AsNiO3 (Pnma)

This crystal was modelled from BiNiO3 (P-1) by replacing Bi by As.

Method
The geometry is from r2SCAN (VASP, 520 eV cutoff) under symmetry constraints. Single-point runs followed with the hybrid HSE06 (VASP).

Computing times, on virtual CPUs of a shared Intel Xeon server
Method | k-points | One run
r2SCAN (VASP) | 6×6×4 | not given
HSE06 (VASP) | 3×3×3 | not given
PBEsol+DMFT (w2dynamics) | 8×6×4 | 20 min on 8 CPUs
One run is the wall time to compute the 20-atom cell from scratch, at fixed geometry with those k-points, plus any analysis of its bands, orbitals and charges, which differs between methods. DMFT's k-points and times are for primitive cells, which can have fewer atoms, and one run covers its bands and all the iterations of its loop.

r2SCAN tends to overstate a metal's moments. The density of states is a broadened average over interpolated bands, and can be 20% or more from the value at the Fermi level itself. Bulk AsNiO3 was computed with parallel spins. At its relaxed geometry under PBEsol, the lower of two antiparallel starts ends about 20 meV per magnetic atom lower, so the moment, gap and stability given are not the ground state's. That test may not hold for r2SCAN, which finds much larger moments.

Structure
The crystal is orthorhombic (Pnma). Its primitive cell in fractional coordinates:
a, b, c = 4.947, 5.566, 7.62 Å; α, β, γ = 90°, 90°, 90°
O 0.1651 0.9237 0.75
O 0.8349 0.0763 0.25
O 0.1549 0.6812 0.0758
O 0.8451 0.3188 0.9242
O 0.1549 0.6812 0.4242
O 0.8451 0.3188 0.5758
O 0.3451 0.1812 0.0758
O 0.6549 0.8188 0.9242
O 0.3451 0.1812 0.4242
O 0.6549 0.8188 0.5758
O 0.3349 0.4237 0.75
O 0.6651 0.5763 0.25
Ni 0 0 0
Ni 0 0 0.5
Ni 0.5 0.5 0
Ni 0.5 0.5 0.5
As 0.0133 0.5144 0.25
As 0.9867 0.4856 0.75
As 0.4867 0.0144 0.25
As 0.5133 0.9856 0.75

Stability
At 0 K, the machine-learned potential PET-OMat-S finds no imaginary vibration in a supercell of 80 atoms.

Properties
Property | Method and value
Formation energy (eV/atom) | r2SCAN gives −1.128
Spin moment per atom (μB) | r2SCAN gives 0.28, HSE06 gives 0.20
Volume per atom (Å³) | r2SCAN gives 10.49
Density of states within 0.4 eV of E_F (states/eV per atom) | r2SCAN gives 0.27

It has no band gap in r2SCAN, and the states at the Fermi level are mainly O p and Ni d. Dynamical mean-field theory (PBEsol+DMFT in w2dynamics; U = 8.9 eV and J = 0.93 eV on Ni d; a static U of 2 eV on As p and 8 eV on O p) describes the paramagnet at 600 K. Such results depend on U and J, and some true Mott insulators stay metals. The paramagnet is a metal whose carriers scatter off the localised d electrons of Ni, so no mass enhancement is given. It has unscreened d moments of up to 1.8 μB.